Relaxed structures: Fe3Co4PtNi4

In Fe3Co4PtNi4, every Ni atom was replaced by Mn or Pd. Each began in the structure of Fe3Co4PtNi4, and the atoms and the lattice relaxed within its symmetry.

Fe3Co4PtNi4 (Pmm2), spin-polarized, relaxed in LDA (VASP):
{"group": "Pmm2", "cell": {"a": 3.485, "b": 3.485, "c": 10.553}, "sites": [["Co", "1b", 0, 0.5, 0.5054], ["Co", "1d", 0.5, 0.5, 0.3438], ["Co", "1d", 0.5, 0.5, 0.6654], ["Co", "1d", 0.5, 0.5, 0.9907], ["Fe", "1a", 0, 0, 0.3451], ["Fe", "1a", 0, 0, 0.6649], ["Fe", "1a", 0, 0, 0.9899], ["Ni", "1b", 0, 0.5, 0.8284], ["Ni", "1c", 0.5, 0, 0.1667], ["Ni", "1c", 0.5, 0, 0.5049], ["Ni", "1c", 0.5, 0, 0.8278], ["Pt", "1b", 0, 0.5, 0.1669]]}

Fe3Co4PtPd4 (Pmm2), spin-polarized, relaxed in LDA (VASP):
{"group": "Pmm2", "cell": {"a": 3.675, "b": 3.678, "c": 10.859}, "sites": [["Co", "1c", 0.5, 0, 0.4987], ["Co", "1d", 0.5, 0.5, 0.0004], ["Co", "1d", 0.5, 0.5, 0.3409], ["Co", "1d", 0.5, 0.5, 0.659], ["Fe", "1a", 0, 0, 0.0007], ["Fe", "1a", 0, 0, 0.3413], ["Fe", "1a", 0, 0, 0.6581], ["Pd", "1b", 0, 0.5, 0.1709], ["Pd", "1b", 0, 0.5, 0.4998], ["Pd", "1b", 0, 0.5, 0.8296], ["Pd", "1c", 0.5, 0, 0.1702], ["Pt", "1c", 0.5, 0, 0.8305]]}

Fe3Co4PtPd4 (Pmm2), held on the lattice of Fe3Co4PtNi4, spin-polarized, relaxed in PBEsol (GPAW):
{"group": "Pmm2", "cell": {"a": 3.525, "b": 3.537, "c": 10.688}, "sites": [["Co", "1b", 0, 0.5, 0.5011], ["Co", "1d", 0.5, 0.5, 0.3408], ["Co", "1d", 0.5, 0.5, 0.6598], ["Co", "1d", 0.5, 0.5, 0.9992], ["Fe", "1a", 0, 0, 0.3416], ["Fe", "1a", 0, 0, 0.6593], ["Fe", "1a", 0, 0, 0.999], ["Pd", "1b", 0, 0.5, 0.8297], ["Pd", "1c", 0.5, 0, 0.1701], ["Pd", "1c", 0.5, 0, 0.5004], ["Pd", "1c", 0.5, 0, 0.8293], ["Pt", "1b", 0, 0.5, 0.1695]]}

Fe3Co4PtPd4 (Pmm2), held on the lattice of Fe3Co4PtNi4, spin-polarized, relaxed in LDA (VASP):
{"group": "Pmm2", "cell": {"a": 3.484, "b": 3.485, "c": 10.553}, "sites": [["Co", "1b", 0, 0.5, 0.501], ["Co", "1d", 0.5, 0.5, 0.3411], ["Co", "1d", 0.5, 0.5, 0.6596], ["Co", "1d", 0.5, 0.5, 0.9993], ["Fe", "1a", 0, 0, 0.3426], ["Fe", "1a", 0, 0, 0.6585], ["Fe", "1a", 0, 0, 0.9988], ["Pd", "1b", 0, 0.5, 0.8293], ["Pd", "1c", 0.5, 0, 0.1703], ["Pd", "1c", 0.5, 0, 0.5004], ["Pd", "1c", 0.5, 0, 0.8293], ["Pt", "1b", 0, 0.5, 0.1699]]}
